Relaxed structures: ZrNb2N3

In ZrNb2N3, every Nb atom was replaced by V, Ta or W. Each began in the structure of ZrNb2N3, and the atoms and the lattice relaxed within its symmetry.

ZrW2N3 (P-3m1), held on the lattice of ZrNb2N3, relaxed in PBEsol (VASP):
{"group": "P-3m1", "cell": {"a": 3.139, "c": 7.656}, "sites": [["N", "1b", 0, 0, 0.5], ["N", "2d", "1/3", "2/3", 0.823], ["W", "2d", "1/3", "2/3", 0.3266], ["Zr", "1a", 0, 0, 0]]}
